Relaxed structures: Sc2O3

Superlattices of Sc2O3 and In2O3 were built with (0001) interfaces. Each has n planes of Sc and then n of In, and n was varied. Each stands free: its atoms and lattice relaxed, so the two kinds of layer share one in-plane lattice. The two pure crystals are given unstrained, in the same structure.

ScInO3 (P-3m1), 2 + 2 superlattice, unstable to distortion according to a learned potential, relaxed in PBEsol (VASP):
{"group": "P-3m1", "cell": {"a": 3.376, "c": 11.79}, "sites": [["In", "2d", "1/3", "2/3", 0.6233], ["O", "1a", 0, 0, 0], ["O", "1b", 0, 0, 0.5], ["O", "2d", "1/3", "2/3", 0.3171], ["O", "2d", "1/3", "2/3", 0.8336], ["Sc", "2d", "1/3", "2/3", 0.1169]]}

ScInO3 (P3m1), 3 + 3 superlattice, unstable to distortion according to a learned potential, relaxed in PBEsol (VASP):
{"group": "P3m1", "cell": {"a": 3.386, "c": 17.59}, "sites": [["In", "1a", 0, 0, 0.2475], ["In", "1a", 0, 0, 0.6001], ["In", "1c", "2/3", "1/3", 0.4125], ["O", "1a", 0, 0, 0.1037], ["O", "1a", 0, 0, 0.4489], ["O", "1a", 0, 0, 0.7906], ["O", "1b", "1/3", "2/3", 0.3266], ["O", "1b", "1/3", "2/3", 0.6802], ["O", "1b", "1/3", "2/3", 0.9925], ["O", "1c", "2/3", "1/3", 0.205], ["O", "1c", "2/3", "1/3", 0.5574], ["O", "1c", "2/3", "1/3", 0.883], ["Sc", "1a", 0, 0, 0.9176], ["Sc", "1c", "2/3", "1/3", 0.0739], ["Sc", "1c", "2/3", "1/3", 0.7607]]}
